Relaxed structures: HfO2

In HfO2 at 7.5 GPa, every Hf atom was replaced by Ti, Zr or Sn. Each began in the structure of HfO2, and the atoms and the lattice relaxed at 7.5 GPa within its symmetry.

HfO2 (P21/c), at 7.5 GPa, relaxed in PBEsol (VASP):
{"group": "P2_1/c", "cell": {"a": 4.984, "b": 5.153, "c": 5.109, "beta": 98.67}, "sites": [["Hf", "4e", 0.2779, 0.0411, 0.2091], ["O", "4e", 0.0844, 0.1385, 0.8196], ["O", "4e", 0.4434, 0.7391, 0.986]]}

TiO2 (P21/c), at 7.5 GPa, relaxed in PBEsol (VASP):
{"group": "P2_1/c", "cell": {"a": 4.712, "b": 4.845, "c": 4.915, "beta": 99.66}, "sites": [["O", "4e", 0.0717, 0.1577, 0.833], ["O", "4e", 0.4382, 0.7398, 0.9787], ["Ti", "4e", 0.2803, 0.052, 0.2114]]}

SnO2 (Pbcn), at 7.5 GPa, relaxed in PBEsol (VASP):
{"group": "Pbcn", "cell": {"a": 4.697, "b": 5.671, "c": 5.191}, "sites": [["O", "8d", 0.2337, 0.1016, 0.0759], ["Sn", "4c", 0, 0.1696, 0.75]]}
